Relaxed structures: Fe2CuNi5

Biaxial strain was applied to Fe2CuNi5 in the (001) plane. Positive strain is tensile. The atoms and the rest of the lattice relaxed, so that the only stress is the imposed one.

Fe2CuNi5 (Pmmm), -0.5% biaxial strain in the (001) plane, spin-polarized, relaxed in PBE (VASP):
{"group": "Pmmm", "cell": {"a": 3.49, "b": 3.562, "c": 7.227}, "sites": [["Cu", "1e", 0, 0.5, 0], ["Fe", "2q", 0, 0, 0.2551], ["Ni", "1b", 0.5, 0, 0], ["Ni", "1d", 0.5, 0, 0.5], ["Ni", "1g", 0, 0.5, 0.5], ["Ni", "2t", 0.5, 0.5, 0.2531]]}

Fe2CuNi5 (Pmmm), +0.5% biaxial strain in the (001) plane, spin-polarized, relaxed in PBE (VASP):
{"group": "Pmmm", "cell": {"a": 3.525, "b": 3.598, "c": 7.141}, "sites": [["Cu", "1e", 0, 0.5, 0], ["Fe", "2q", 0, 0, 0.2552], ["Ni", "1b", 0.5, 0, 0], ["Ni", "1d", 0.5, 0, 0.5], ["Ni", "1g", 0, 0.5, 0.5], ["Ni", "2t", 0.5, 0.5, 0.253]]}

Fe2CuNi5 (Pmmm), +1% biaxial strain in the (001) plane, spin-polarized, relaxed in PBE (VASP):
{"group": "Pmmm", "cell": {"a": 3.542, "b": 3.616, "c": 7.098}, "sites": [["Cu", "1e", 0, 0.5, 0], ["Fe", "2q", 0, 0, 0.2552], ["Ni", "1b", 0.5, 0, 0], ["Ni", "1d", 0.5, 0, 0.5], ["Ni", "1g", 0, 0.5, 0.5], ["Ni", "2t", 0.5, 0.5, 0.2529]]}

Fe2CuNi5 (Pmmm), +1% biaxial strain in the (001) plane, other dimensions held, spin-polarized, relaxed in PBE (VASP):
{"group": "Pmmm", "cell": {"a": 3.542, "b": 3.616, "c": 7.184}, "sites": [["Cu", "1e", 0, 0.5, 0], ["Fe", "2q", 0, 0, 0.2554], ["Ni", "1b", 0.5, 0, 0], ["Ni", "1d", 0.5, 0, 0.5], ["Ni", "1g", 0, 0.5, 0.5], ["Ni", "2t", 0.5, 0.5, 0.2531]]}
